Relaxed structures: HgMg3Se3Te

Biaxial strain was applied to HgMg3Se3Te in the (11-20) plane. Positive strain is tensile. Indices refer to the conventional cell of the ordered crystal (P3m1). The atoms and the rest of the lattice relaxed, so that the only stress is the imposed one.

HgMg3Se3Te (P3m1), relaxed in HSE06 (our DFT code):
{"group": "P3m1", "cell": {"a": 4.349, "c": 13.991}, "sites": [["Hg", "1c", "2/3", "1/3", 0.5146], ["Mg", "1a", 0, 0, 0.2293], ["Mg", "1a", 0, 0, 0.7562], ["Mg", "1c", "2/3", "1/3", 0.9934], ["Se", "1a", 0, 0, 0.9414], ["Se", "1c", "2/3", "1/3", 0.1784], ["Se", "1c", "2/3", "1/3", 0.7055], ["Te", "1a", 0, 0, 0.4312]]}

HgMg3Se3Te (P3m1), relaxed in SOGGA (VASP):
{"group": "P3m1", "cell": {"a": 4.336, "c": 13.78}, "sites": [["Hg", "1c", "2/3", "1/3", 0.5144], ["Mg", "1a", 0, 0, 0.2278], ["Mg", "1a", 0, 0, 0.7552], ["Mg", "1c", "2/3", "1/3", 0.9923], ["Se", "1a", 0, 0, 0.9424], ["Se", "1c", "2/3", "1/3", 0.1794], ["Se", "1c", "2/3", "1/3", 0.7066], ["Te", "1a", 0, 0, 0.432]]}

HgMg3Se3Te (P3m1), relaxed in r2SCAN+D3(BJ)-ATM (our DFT code):
{"group": "P3m1", "cell": {"a": 4.323, "c": 13.947}, "sites": [["Hg", "1c", "2/3", "1/3", 0.5156], ["Mg", "1a", 0, 0, 0.2287], ["Mg", "1a", 0, 0, 0.7564], ["Mg", "1c", "2/3", "1/3", 0.9934], ["Se", "1a", 0, 0, 0.9414], ["Se", "1c", "2/3", "1/3", 0.1781], ["Se", "1c", "2/3", "1/3", 0.7065], ["Te", "1a", 0, 0, 0.43]]}

HgMg3Se3Te (P3m1), relaxed in B3LYP+SOC (our DFT code):
{"group": "P3m1", "cell": {"a": 4.384, "c": 14.218}, "sites": [["Hg", "1c", "2/3", "1/3", 0.5149], ["Mg", "1a", 0, 0, 0.2294], ["Mg", "1a", 0, 0, 0.7572], ["Mg", "1c", "2/3", "1/3", 0.994], ["Se", "1a", 0, 0, 0.941], ["Se", "1c", "2/3", "1/3", 0.1776], ["Se", "1c", "2/3", "1/3", 0.7059], ["Te", "1a", 0, 0, 0.43]]}

HgMg3Se3Te (P3m1), relaxed in PBEsol+D3 (SIESTA):
{"group": "P3m1", "cell": {"a": 4.33, "c": 13.586}, "sites": [["Hg", "1c", "2/3", "1/3", 0.5111], ["Mg", "1a", 0, 0, 0.2276], ["Mg", "1a", 0, 0, 0.7549], ["Mg", "1c", "2/3", "1/3", 0.9929], ["Se", "1a", 0, 0, 0.944], ["Se", "1c", "2/3", "1/3", 0.1822], ["Se", "1c", "2/3", "1/3", 0.7052], ["Te", "1a", 0, 0, 0.4322]]}

HgMg3Se3Te (P3m1), -2.4% biaxial strain in the (11-20) plane, relaxed in HSE06 (our DFT code):
{"group": "Cm", "cell": {"a": 7.352, "b": 4.462, "c": 13.654, "beta": 90.0}, "sites": [["Hg", "2a", 0.1676, 0.5, 0.5136], ["Mg", "2a", 0.1669, 0.5, 0.9919], ["Mg", "2a", 0.4982, 0.5, 0.2262], ["Mg", "2a", 0.4993, 0.5, 0.7555], ["Se", "2a", 0.0072, 0, 0.9436], ["Se", "2a", 0.158, 0.5, 0.1797], ["Se", "2a", 0.1592, 0.5, 0.7082], ["Te", "2a", 0.0101, 0, 0.4313]]}

HgMg3Se3Te (P3m1), -2.4% biaxial strain in the (11-20) plane, relaxed in PBEsol (our DFT code):
{"group": "Cm", "cell": {"a": 7.336, "b": 4.462, "c": 13.529, "beta": 90.0}, "sites": [["Hg", "2a", 0.1711, 0.5, 0.5136], ["Mg", "2a", 0.1665, 0.5, 0.9909], ["Mg", "2a", 0.4968, 0.5, 0.225], ["Mg", "2a", 0.4979, 0.5, 0.7546], ["Se", "2a", 0.0075, 0, 0.9444], ["Se", "2a", 0.156, 0.5, 0.1804], ["Se", "2a", 0.1571, 0.5, 0.7092], ["Te", "2a", 0.0136, 0, 0.4318]]}

HgMg3Se3Te (P3m1), -2.4% biaxial strain in the (11-20) plane, relaxed in r2SCAN (our DFT code):
{"group": "Cm", "cell": {"a": 7.34, "b": 4.458, "c": 13.679, "beta": 90.0}, "sites": [["Hg", "2a", 0.169, 0.5, 0.5143], ["Mg", "2a", 0.1663, 0.5, 0.9919], ["Mg", "2a", 0.4979, 0.5, 0.226], ["Mg", "2a", 0.4988, 0.5, 0.7557], ["Se", "2a", 0.0068, 0, 0.9434], ["Se", "2a", 0.1576, 0.5, 0.1794], ["Se", "2a", 0.1584, 0.5, 0.7088], ["Te", "2a", 0.0118, 0, 0.4305]]}

HgMg3Se3Te (P3m1), -2.4% biaxial strain in the (11-20) plane, relaxed in r2SCAN+D3(BJ)-ATM (our DFT code):
{"group": "Cm", "cell": {"a": 7.308, "b": 4.442, "c": 13.612, "beta": 90.0}, "sites": [["Hg", "2a", 0.1686, 0.5, 0.5145], ["Mg", "2a", 0.1667, 0.5, 0.9917], ["Mg", "2a", 0.4979, 0.5, 0.2256], ["Mg", "2a", 0.4989, 0.5, 0.7556], ["Se", "2a", 0.0075, 0, 0.9436], ["Se", "2a", 0.1572, 0.5, 0.1795], ["Se", "2a", 0.1582, 0.5, 0.7092], ["Te", "2a", 0.0117, 0, 0.4302]]}

HgMg3Se3Te (P3m1), -2.4% biaxial strain in the (11-20) plane, relaxed in B3LYP+SOC (our DFT code):
{"group": "Cm", "cell": {"a": 7.409, "b": 4.486, "c": 13.884, "beta": 90.0}, "sites": [["Hg", "2a", 0.1667, 0.5, 0.514], ["Mg", "2a", 0.1671, 0.5, 0.9928], ["Mg", "2a", 0.4986, 0.5, 0.2272], ["Mg", "2a", 0.4996, 0.5, 0.7565], ["Se", "2a", 0.0065, 0, 0.9427], ["Se", "2a", 0.1593, 0.5, 0.1787], ["Se", "2a", 0.1603, 0.5, 0.708], ["Te", "2a", 0.0086, 0, 0.43]]}

HgMg3Se3Te (P3m1), -2.4% biaxial strain in the (11-20) plane, relaxed in PBEsol+D3 (SIESTA) (doubtful: this method may have relaxed the cell to another structure than the given one):
{"group": "Cm", "cell": {"a": 7.321, "b": 4.438, "c": 13.256, "beta": 90.0}, "sites": [["Hg", "2a", 0.2485, 0.5, 0.5152], ["Mg", "2a", 0.1452, 0.5, 0.9907], ["Mg", "2a", 0.4679, 0.5, 0.7509], ["Mg", "2a", 0.4732, 0.5, 0.2307], ["Se", "2a", 0.1271, 0.5, 0.7024], ["Se", "2a", 0.1335, 0.5, 0.1841], ["Se", "2a", 0.486, 0.5, 0.9436], ["Te", "2a", 0.0851, 0, 0.4325]]}

HgMg3Se3Te (P3m1), -1.2% biaxial strain in the (11-20) plane, relaxed in HSE06 (our DFT code):
{"group": "Cm", "cell": {"a": 7.442, "b": 4.403, "c": 13.822, "beta": 90.0}, "sites": [["Hg", "2a", 0.1663, 0.5, 0.5142], ["Mg", "2a", 0.167, 0.5, 0.9927], ["Mg", "2a", 0.4994, 0.5, 0.2279], ["Mg", "2a", 0.4999, 0.5, 0.7559], ["Se", "2a", 0.0036, 0, 0.9424], ["Se", "2a", 0.1629, 0.5, 0.179], ["Se", "2a", 0.1633, 0.5, 0.7068], ["Te", "2a", 0.0042, 0, 0.4312]]}

HgMg3Se3Te (P3m1), -1.2% biaxial strain in the (11-20) plane, relaxed in PBEsol (our DFT code):
{"group": "Cm", "cell": {"a": 7.426, "b": 4.399, "c": 13.695, "beta": 90.0}, "sites": [["Hg", "2a", 0.1671, 0.5, 0.5142], ["Mg", "2a", 0.167, 0.5, 0.9919], ["Mg", "2a", 0.4991, 0.5, 0.2269], ["Mg", "2a", 0.4995, 0.5, 0.755], ["Se", "2a", 0.0039, 0, 0.943], ["Se", "2a", 0.1623, 0.5, 0.1797], ["Se", "2a", 0.1627, 0.5, 0.7075], ["Te", "2a", 0.0051, 0, 0.4318]]}

HgMg3Se3Te (P3m1), -1.2% biaxial strain in the (11-20) plane, relaxed in r2SCAN (our DFT code):
{"group": "Cm", "cell": {"a": 7.43, "b": 4.398, "c": 13.847, "beta": 90.0}, "sites": [["Hg", "2a", 0.1666, 0.5, 0.5149], ["Mg", "2a", 0.167, 0.5, 0.9927], ["Mg", "2a", 0.4993, 0.5, 0.2276], ["Mg", "2a", 0.4998, 0.5, 0.7561], ["Se", "2a", 0.0037, 0, 0.9422], ["Se", "2a", 0.1626, 0.5, 0.1787], ["Se", "2a", 0.1631, 0.5, 0.7074], ["Te", "2a", 0.0046, 0, 0.4304]]}

HgMg3Se3Te (P3m1), -1.2% biaxial strain in the (11-20) plane, relaxed in r2SCAN+D3(BJ)-ATM (our DFT code):
{"group": "Cm", "cell": {"a": 7.398, "b": 4.38, "c": 13.78, "beta": 90.0}, "sites": [["Hg", "2a", 0.167, 0.5, 0.5151], ["Mg", "2a", 0.1668, 0.5, 0.9926], ["Mg", "2a", 0.4992, 0.5, 0.2273], ["Mg", "2a", 0.4997, 0.5, 0.756], ["Se", "2a", 0.0036, 0, 0.9424], ["Se", "2a", 0.1624, 0.5, 0.1787], ["Se", "2a", 0.1629, 0.5, 0.7078], ["Te", "2a", 0.005, 0, 0.4301]]}

HgMg3Se3Te (P3m1), -1.2% biaxial strain in the (11-20) plane, relaxed in B3LYP+SOC (our DFT code):
{"group": "Cm", "cell": {"a": 7.5, "b": 4.433, "c": 14.054, "beta": 90.0}, "sites": [["Hg", "2a", 0.1662, 0.5, 0.5145], ["Mg", "2a", 0.1671, 0.5, 0.9935], ["Mg", "2a", 0.4994, 0.5, 0.2285], ["Mg", "2a", 0.4998, 0.5, 0.7569], ["Se", "2a", 0.0033, 0, 0.9417], ["Se", "2a", 0.1633, 0.5, 0.1781], ["Se", "2a", 0.1636, 0.5, 0.7068], ["Te", "2a", 0.0038, 0, 0.43]]}

HgMg3Se3Te (P3m1), -1.2% biaxial strain in the (11-20) plane, relaxed in PBEsol+D3 (SIESTA):
{"group": "Cm", "cell": {"a": 7.411, "b": 4.394, "c": 13.419, "beta": 90.0}, "sites": [["Hg", "2a", 0.1718, 0.5, 0.5103], ["Mg", "2a", 0.1652, 0.5, 0.992], ["Mg", "2a", 0.4974, 0.5, 0.7544], ["Mg", "2a", 0.4985, 0.5, 0.2257], ["Se", "2a", 0.0026, 0, 0.9453], ["Se", "2a", 0.1603, 0.5, 0.7067], ["Se", "2a", 0.1613, 0.5, 0.1831], ["Te", "2a", 0.0096, 0, 0.4324]]}

HgMg3Se3Te (P3m1), +1.2% biaxial strain in the (11-20) plane, relaxed in HSE06 (our DFT code):
{"group": "Cm", "cell": {"a": 7.623, "b": 4.298, "c": 14.158, "beta": 90.0}, "sites": [["Hg", "2a", 0.3326, 0, 0.485], ["Mg", "2a", 0.0001, 0, 0.2435], ["Mg", "2a", 0.3335, 0, 0.0059], ["Mg", "2a", 0.4998, 0.5, 0.7695], ["Se", "2a", 0.003, 0, 0.0595], ["Se", "2a", 0.3303, 0, 0.8221], ["Se", "2a", 0.3306, 0, 0.2957], ["Te", "2a", 0.0035, 0, 0.5688]]}

HgMg3Se3Te (P3m1), +1.2% biaxial strain in the (11-20) plane, relaxed in PBEsol (our DFT code):
{"group": "Cm", "cell": {"a": 7.607, "b": 4.285, "c": 14.028, "beta": 90.0}, "sites": [["Hg", "2a", 0.333, 0, 0.4849], ["Mg", "2a", 0.3336, 0, 0.0065], ["Mg", "2a", 0.4996, 0.5, 0.77], ["Mg", "2a", 0.4999, 0.5, 0.2443], ["Se", "2a", 0.0034, 0, 0.0592], ["Se", "2a", 0.3298, 0, 0.8216], ["Se", "2a", 0.3301, 0, 0.2953], ["Te", "2a", 0.0039, 0, 0.5682]]}

HgMg3Se3Te (P3m1), +1.2% biaxial strain in the (11-20) plane, relaxed in r2SCAN (our DFT code):
{"group": "Cm", "cell": {"a": 7.611, "b": 4.291, "c": 14.184, "beta": 90.0}, "sites": [["Hg", "2a", 0.3327, 0, 0.4842], ["Mg", "2a", 0, 0, 0.2432], ["Mg", "2a", 0.3334, 0, 0.0059], ["Mg", "2a", 0.4998, 0.5, 0.7699], ["Se", "2a", 0.003, 0, 0.0596], ["Se", "2a", 0.3302, 0, 0.8225], ["Se", "2a", 0.3305, 0, 0.295], ["Te", "2a", 0.0037, 0, 0.5696]]}

HgMg3Se3Te (P3m1), +1.2% biaxial strain in the (11-20) plane, relaxed in r2SCAN+D3(BJ)-ATM (our DFT code):
{"group": "Cm", "cell": {"a": 7.577, "b": 4.271, "c": 14.114, "beta": 90.0}, "sites": [["Hg", "2a", 0.3326, 0, 0.4839], ["Mg", "2a", 0.0001, 0, 0.2432], ["Mg", "2a", 0.3335, 0, 0.006], ["Mg", "2a", 0.4997, 0.5, 0.7701], ["Se", "2a", 0.0032, 0, 0.0595], ["Se", "2a", 0.3301, 0, 0.8225], ["Se", "2a", 0.3304, 0, 0.2947], ["Te", "2a", 0.0037, 0, 0.57]]}

HgMg3Se3Te (P3m1), +1.2% biaxial strain in the (11-20) plane, relaxed in B3LYP+SOC (our DFT code):
{"group": "Cm", "cell": {"a": 7.682, "b": 4.339, "c": 14.396, "beta": 90.0}, "sites": [["Hg", "2a", 0.3326, 0, 0.4847], ["Mg", "2a", 0.3336, 0, 0.0054], ["Mg", "2a", 0.4998, 0.5, 0.7696], ["Mg", "2a", 0.5, 0.5, 0.2425], ["Se", "2a", 0.0026, 0, 0.0598], ["Se", "2a", 0.3308, 0, 0.8229], ["Se", "2a", 0.3309, 0, 0.2951], ["Te", "2a", 0.003, 0, 0.57]]}

HgMg3Se3Te (P3m1), +1.2% biaxial strain in the (11-20) plane, relaxed in PBEsol+D3 (SIESTA):
{"group": "Cm", "cell": {"a": 7.591, "b": 4.27, "c": 13.745, "beta": 90.0}, "sites": [["Hg", "2a", 0.3337, 0, 0.4881], ["Mg", "2a", 0.3331, 0, 0.0064], ["Mg", "2a", 0.4993, 0.5, 0.2446], ["Mg", "2a", 0.4999, 0.5, 0.7709], ["Se", "2a", 0.0033, 0, 0.0572], ["Se", "2a", 0.3293, 0, 0.2961], ["Se", "2a", 0.3297, 0, 0.8188], ["Te", "2a", 0.005, 0, 0.5678]]}

HgMg3Se3Te (P3m1), +2.4% biaxial strain in the (11-20) plane, relaxed in HSE06 (our DFT code):
{"group": "Cm", "cell": {"a": 7.713, "b": 4.253, "c": 14.326, "beta": 90.0}, "sites": [["Hg", "2a", 0.3316, 0, 0.4846], ["Mg", "2a", 0.0001, 0, 0.2432], ["Mg", "2a", 0.3338, 0, 0.0054], ["Mg", "2a", 0.4998, 0.5, 0.7685], ["Se", "2a", 0.0056, 0, 0.0603], ["Se", "2a", 0.328, 0, 0.8226], ["Se", "2a", 0.3282, 0, 0.2967], ["Te", "2a", 0.0062, 0, 0.5687]]}

HgMg3Se3Te (P3m1), +2.4% biaxial strain in the (11-20) plane, relaxed in PBEsol (our DFT code):
{"group": "Cm", "cell": {"a": 7.697, "b": 4.236, "c": 14.194, "beta": 90.0}, "sites": [["Hg", "2a", 0.332, 0, 0.4845], ["Mg", "2a", 0.3339, 0, 0.0059], ["Mg", "2a", 0.4996, 0.5, 0.7688], ["Mg", "2a", 0.5, 0.5, 0.244], ["Se", "2a", 0.0063, 0, 0.0601], ["Se", "2a", 0.3272, 0, 0.8221], ["Se", "2a", 0.3275, 0, 0.2965], ["Te", "2a", 0.0068, 0, 0.5681]]}

HgMg3Se3Te (P3m1), +2.4% biaxial strain in the (11-20) plane, relaxed in r2SCAN (our DFT code):
{"group": "Cm", "cell": {"a": 7.701, "b": 4.246, "c": 14.352, "beta": 90.0}, "sites": [["Hg", "2a", 0.3316, 0, 0.4838], ["Mg", "2a", 0.0002, 0, 0.243], ["Mg", "2a", 0.3337, 0, 0.0054], ["Mg", "2a", 0.4998, 0.5, 0.7689], ["Se", "2a", 0.0056, 0, 0.0604], ["Se", "2a", 0.3279, 0, 0.8231], ["Se", "2a", 0.3282, 0, 0.2959], ["Te", "2a", 0.0064, 0, 0.5695]]}

HgMg3Se3Te (P3m1), +2.4% biaxial strain in the (11-20) plane, relaxed in SOGGA (VASP):
{"group": "Cm", "cell": {"a": 7.689, "b": 4.227, "c": 14.113, "beta": 90.0}, "sites": [["Hg", "2a", 0.3323, 0, 0.4847], ["Mg", "2a", 0.3339, 0, 0.0062], ["Mg", "2a", 0.4994, 0.5, 0.7693], ["Mg", "2a", 0.4999, 0.5, 0.2441], ["Se", "2a", 0.0066, 0, 0.0597], ["Se", "2a", 0.3268, 0, 0.8219], ["Se", "2a", 0.3272, 0, 0.2962], ["Te", "2a", 0.0074, 0, 0.568]]}

HgMg3Se3Te (P3m1), +2.4% biaxial strain in the (11-20) plane, relaxed in r2SCAN+D3(BJ)-ATM (our DFT code):
{"group": "Cm", "cell": {"a": 7.667, "b": 4.224, "c": 14.282, "beta": 90.0}, "sites": [["Hg", "2a", 0.3315, 0, 0.4835], ["Mg", "2a", 0.0003, 0, 0.2429], ["Mg", "2a", 0.3337, 0, 0.0054], ["Mg", "2a", 0.4998, 0.5, 0.769], ["Se", "2a", 0.0059, 0, 0.0603], ["Se", "2a", 0.3276, 0, 0.823], ["Se", "2a", 0.328, 0, 0.2957], ["Te", "2a", 0.0066, 0, 0.5699]]}

HgMg3Se3Te (P3m1), +2.4% biaxial strain in the (11-20) plane, relaxed in B3LYP+SOC (our DFT code):
{"group": "Cm", "cell": {"a": 7.774, "b": 4.299, "c": 14.567, "beta": 90.0}, "sites": [["Hg", "2a", 0.3316, 0, 0.4845], ["Mg", "2a", 0.334, 0, 0.005], ["Mg", "2a", 0.4998, 0.5, 0.7689], ["Mg", "2a", 0.4998, 0.5, 0.2423], ["Se", "2a", 0.0049, 0, 0.0603], ["Se", "2a", 0.3288, 0, 0.2959], ["Se", "2a", 0.3289, 0, 0.8233], ["Te", "2a", 0.0056, 0, 0.5698]]}

HgMg3Se3Te (P3m1), +2.4% biaxial strain in the (11-20) plane, relaxed in PBEsol+D3 (SIESTA):
{"group": "Cm", "cell": {"a": 7.681, "b": 4.214, "c": 13.908, "beta": 90.0}, "sites": [["Hg", "2a", 0.3337, 0, 0.4874], ["Mg", "2a", 0.3333, 0, 0.0057], ["Mg", "2a", 0.499, 0.5, 0.2443], ["Mg", "2a", 0.4994, 0.5, 0.7692], ["Se", "2a", 0.0066, 0, 0.0585], ["Se", "2a", 0.3261, 0, 0.2975], ["Se", "2a", 0.3262, 0, 0.8197], ["Te", "2a", 0.009, 0, 0.5677]]}

HgMg3Se3Te (P3m1), +2.4% biaxial strain in the (11-20) plane, other dimensions held, relaxed in HSE06 (our DFT code):
{"group": "Cm", "cell": {"a": 7.713, "b": 4.349, "c": 14.326, "beta": 90.0}, "sites": [["Hg", "2a", 0.3326, 0, 0.4856], ["Mg", "2a", 0.3337, 0, 0.0058], ["Mg", "2a", 0.4998, 0.5, 0.769], ["Mg", "2a", 0.4999, 0.5, 0.2436], ["Se", "2a", 0.0028, 0, 0.0597], ["Se", "2a", 0.3306, 0, 0.8221], ["Se", "2a", 0.3307, 0, 0.2963], ["Te", "2a", 0.0033, 0, 0.5678]]}

HgMg3Se3Te (P3m1), +2.4% biaxial strain in the (11-20) plane, other dimensions held, relaxed in PBEsol (our DFT code):
{"group": "Cm", "cell": {"a": 7.697, "b": 4.34, "c": 14.194, "beta": 90.0}, "sites": [["Hg", "2a", 0.3329, 0, 0.4856], ["Mg", "2a", 0.3336, 0, 0.0064], ["Mg", "2a", 0.4997, 0.5, 0.7694], ["Mg", "2a", 0.4998, 0.5, 0.2444], ["Se", "2a", 0.003, 0, 0.0595], ["Se", "2a", 0.3303, 0, 0.8216], ["Se", "2a", 0.3304, 0, 0.2961], ["Te", "2a", 0.0035, 0, 0.567]]}

HgMg3Se3Te (P3m1), +2.4% biaxial strain in the (11-20) plane, other dimensions held, relaxed in r2SCAN (our DFT code):
{"group": "Cm", "cell": {"a": 7.701, "b": 4.342, "c": 14.352, "beta": 90.0}, "sites": [["Hg", "2a", 0.3327, 0, 0.4848], ["Mg", "2a", 0.3335, 0, 0.0058], ["Mg", "2a", 0.4998, 0.5, 0.7694], ["Mg", "2a", 0.4999, 0.5, 0.2433], ["Se", "2a", 0.0028, 0, 0.0598], ["Se", "2a", 0.3305, 0, 0.8225], ["Se", "2a", 0.3306, 0, 0.2956], ["Te", "2a", 0.0035, 0, 0.5686]]}

HgMg3Se3Te (P3m1), +2.4% biaxial strain in the (11-20) plane, other dimensions held, relaxed in r2SCAN+D3(BJ)-ATM (our DFT code):
{"group": "Cm", "cell": {"a": 7.667, "b": 4.323, "c": 14.282, "beta": 90.0}, "sites": [["Hg", "2a", 0.3325, 0, 0.4846], ["Mg", "2a", 0, 0, 0.2434], ["Mg", "2a", 0.3335, 0, 0.0059], ["Mg", "2a", 0.4998, 0.5, 0.7696], ["Se", "2a", 0.0029, 0, 0.0598], ["Se", "2a", 0.3305, 0, 0.8225], ["Se", "2a", 0.3306, 0, 0.2954], ["Te", "2a", 0.0034, 0, 0.5689]]}

HgMg3Se3Te (P3m1), +2.4% biaxial strain in the (11-20) plane, other dimensions held, relaxed in B3LYP+SOC (our DFT code):
{"group": "Cm", "cell": {"a": 7.774, "b": 4.383, "c": 14.567, "beta": 90.0}, "sites": [["Hg", "2a", 0.3325, 0, 0.4853], ["Mg", "2a", 0.3338, 0, 0.0054], ["Mg", "2a", 0.4997, 0.5, 0.2426], ["Mg", "2a", 0.4998, 0.5, 0.7692], ["Se", "2a", 0.0026, 0, 0.0599], ["Se", "2a", 0.3308, 0, 0.2956], ["Se", "2a", 0.3309, 0, 0.823], ["Te", "2a", 0.0031, 0, 0.5691]]}

HgMg3Se3Te (P3m1), +2.4% biaxial strain in the (11-20) plane, other dimensions held, relaxed in PBEsol+D3 (SIESTA):
{"group": "Cm", "cell": {"a": 7.681, "b": 4.331, "c": 13.908, "beta": 90.0}, "sites": [["Hg", "2a", 0.3338, 0, 0.4892], ["Mg", "2a", 0.3331, 0, 0.006], ["Mg", "2a", 0.4995, 0.5, 0.2449], ["Mg", "2a", 0.4997, 0.5, 0.7699], ["Se", "2a", 0.0028, 0, 0.0575], ["Se", "2a", 0.33, 0, 0.2975], ["Se", "2a", 0.3301, 0, 0.8186], ["Te", "2a", 0.0043, 0, 0.5664]]}
